Computed properties of Y2CrMoCSi2 (Cm)

The starting structure is a calculated one from the Open Quantum Materials Database.

How was it computed?
r2SCAN: meta-GGA DFT (our DFT code), gave the structure
HSE06: hybrid DFT (our DFT code), at the r2SCAN geometry
PBEsol: plane-wave DFT (our DFT code), relaxed for itself
PET-OMat-S: machine-learned potential, relaxed for itself

Computing times, on virtual CPUs of a shared AMD EPYC server
Method | k-points | One run
r2SCAN (our DFT code) | 10×10×6 | 1.9 min on 1 CPU
r2SCAN (VASP) | 10×10×6 | not given
PBEsol (our DFT code) | 10×10×6 | 70 s on 1 CPU
r2SCAN+rVV10 (our DFT code) | 10×10×6 | 76 s on 1 CPU
HSE06 (our DFT code) | 10×10×6 | 64 s on 8 CPUs
PET-OMat-S | n/a | under 1 s on 1 CPU
PBEsol+DMFT (w2dynamics) | 10×10×10 | not given
One run is the wall time to compute the 7-atom cell from scratch, at fixed geometry with those k-points, plus any analysis of its bands, orbitals and charges, which differs between methods. DMFT's k-points and times are for primitive cells, which can have fewer atoms, and one run covers its bands and all the iterations of its loop.

The properties listed below are for a state with no moment on Cr. The formation energy's elemental references include diamond-cubic C. HSE06 tends to make a metal's bands too wide and its moments too large, so a GGA is often nearer to measurement. The density of states is a broadened average over interpolated bands, and can be 20% or more from the value at the Fermi level itself.

Where are the atoms?
The crystal is monoclinic (Cm). Its primitive cell in fractional coordinates:
a, b, c = 5.719, 5.719, 7.062 Å; α, β, γ = 123.24°, 123.24°, 38.48°
C 0.582 0.582 0.2989
Si 0.4311 0.4311 0.62
Si 0.7031 0.7031 0.9612
Cr 0.7781 0.7781 0.3714
Y 0.9997 0.9997 0.0002
Y 0.1472 0.1472 0.5895
Mo 0.3674 0.3674 0.2156

What is known of its stability?
At 0 K, PBEsol finds no imaginary vibration at the zone centre.

What does the calculation predict?
Property | r2SCAN | HSE06 | PBEsol | PET-OMat-S
Formation energy (eV/atom) | −0.630 | n/a | −0.638 | −0.605
Volume per atom (Å³) | 16.72 | n/a | 16.31 | 16.72
Bulk modulus (GPa) | n/a | n/a | 146 | 136
Density of states at E_F (states/eV per atom) | 0.30 | 0.18 | 0.34 | n/a
Shear modulus (GPa) | n/a | n/a | 81 | 72
Debye temperature from elasticity (K) | n/a | n/a | 490 | 466
Highest phonon at Γ (cm⁻¹) | n/a | n/a | 718 | 681

It has no band gap in r2SCAN, and the states at the Fermi level are mainly Cr d and Mo d. It has none in HSE06 either. Dynamical mean-field theory (PBEsol+DMFT in w2dynamics; U = 4.5 eV and J = 0.7 eV on Cr d; U = 3.2 eV and J = 0.53 eV on Mo d) describes the paramagnet at 600 K. Such results depend on U and J. The paramagnet is a Fermi liquid. It has a mass enhancement of 1.2 and no large unscreened d moment.